Orthorhombic Hg2CrGe2 from first principles

The starting structure is that of CrB4 (Immm), with B replaced by equal parts of Hg and Ge in one ordered arrangement.

How was it computed?
The geometry is from PBEsol (GPAW, 550 eV cutoff) under symmetry constraints. Single-point runs followed with r2SCAN (VASP). Values from the machine-learned potential PET-OMat-S follow a separate relaxation.

Computing times, on virtual CPUs of a shared server
Method | k-points | One run
PBEsol (GPAW) | 10×10×10 | 5.6 min on 8 CPUs
r2SCAN (VASP) | 10×10×10 | not given
PET-OMat-S | n/a | under 1 s on 1 CPU
One run is the wall time to compute the 5-atom cell from scratch, at fixed geometry with those k-points, plus any analysis of its bands, orbitals and charges, which differs between methods.

A machine-learned potential finds that this structure, once disturbed, distorts and gains at least 204 meV per atom. The density of states is a broadened average over interpolated bands, and can be 20% or more from the value at the Fermi level itself. Bulk Hg2CrGe2 was computed with parallel spins. At its relaxed geometry under PBEsol, one antiparallel start ends about 20 meV per magnetic atom higher, and no other order was tried.

What does the calculation predict?
Property | PBEsol | PET-OMat-S | r2SCAN
Formation energy (eV/atom) | 0.367 | 0.401 | n/a
Spin moment per atom (μB) | 0.76 | n/a | 0.79
Volume per atom (Å³) | 21.26 | 22.94 | n/a
Density of states at E_F (states/eV per atom) | 0.36 | n/a | 0.29

It has no band gap in PBEsol. Local-orbital BLYP in the program SIESTA disagrees on the formation energy, giving 0.136 eV/atom.

What is known of its stability?
At 0 K, PET-OMat-S finds it unstable against strain. In PBEsol it is unstable against its elements.

Where are the atoms?
The crystal is orthorhombic (Imm2). Its primitive cell in POSCAR format:
Hg2CrGe2
1.0
-2.2953 3.0377 3.8118
2.2953 -3.0377 3.8118
2.2953 3.0377 -3.8118
Cr Ge Hg
1 2 2
Direct
0.0013 0.0013 0
0.5436 0.3295 0.2141
0.1154 0.3295 0.7859
0.9157 0.6698 0.2458
0.424 0.6698 0.7542